Crystal record: W2MoVTe8 (P3m1)

The starting structure is that of MoTe2 (P6_3/mmc), with 1/2 of the Mo replaced by W and 1/4 of the Mo replaced by V in one ordered arrangement.

We optimised the atoms and lattice with plane-wave r2SCAN+rVV10 in VASP, keeping the symmetry. We then ran MS0 (VASP) on the result. For comparison we relaxed it with rev-vdW-DF2 (VASP).

Computing times, on virtual CPUs of a shared Intel Xeon server
Method | k-points | One run
r2SCAN+rVV10 (VASP) | 9×9×1 | not given
rev-vdW-DF2 (VASP) | 9×9×1 | not given
MS0 (VASP) | 9×9×1 | not given
r2SCANh (VASP) | 5×5×1 | not given
HSE06 (VASP) | 5×5×1 | not given
PBEsol+DMFT (w2dynamics) | 12×12×1 | 20 min on 8 CPUs
One run is the wall time to compute the 12-atom cell from scratch, at fixed geometry with those k-points, plus any analysis of its bands, orbitals and charges, which differs between methods. DMFT's k-points and times are for primitive cells, which can have fewer atoms, and one run covers its bands and all the iterations of its loop.

Spin-orbit coupling is left out of the properties listed below, though the crystal holds Te and W. MS0 is the first meta-GGA “made simple”. MS0 typically makes a semiconductor's gap 0.6 eV too narrow. The spins were started parallel, and another order may lie lower.

Property | Method and value
Band gap (eV) | r2SCAN+rVV10 gives 0.07, rev-vdW-DF2 gives 0.00, MS0 gives 0.18
Formation energy (eV/atom) | r2SCAN+rVV10 gives −0.216, rev-vdW-DF2 gives −0.164
Spin moment per atom (μB) | r2SCAN+rVV10 gives 0.08, rev-vdW-DF2 gives 0.06, MS0 gives 0.08
Volume per atom (Å³) | r2SCAN+rVV10 gives 25.92, rev-vdW-DF2 gives 25.31

The r2SCAN+rVV10 gap is so narrow that the bands may be crossed or inverted. Dynamical mean-field theory (PBEsol+DMFT in w2dynamics; U = 3.2 eV and J = 0.53 eV on Mo d; U = 4.9 eV and J = 0.64 eV on V d; a static U of 2 eV on Te p) describes the paramagnet at 600 K. Such results depend on U and J, and some true Mott insulators stay metals. The paramagnet is a metal whose quasiparticles are damped, so its mass enhancement is rough. It has a mass enhancement of 1.7 and unscreened d moments of up to 0.8 μB.

The crystal is trigonal, P3m1 (No. 156), with a = 3.560 Å, c = 28.339 Å. Its sites are V 1b (1/3, 2/3, 0.1249); Mo 1c (2/3, 1/3, 0.8756); Te 1b (1/3, 2/3, 0.3110), 1c (2/3, 1/3, 0.0632), 1c (2/3, 1/3, 0.1866), 1b (1/3, 2/3, 0.4377), 1b (1/3, 2/3, 0.8124), 1c (2/3, 1/3, 0.5618), 1c (2/3, 1/3, 0.6885), 1b (1/3, 2/3, 0.9389); W 1c (2/3, 1/3, 0.3744), 1b (1/3, 2/3, 0.6251). V has 6 Te at 2.70 Å.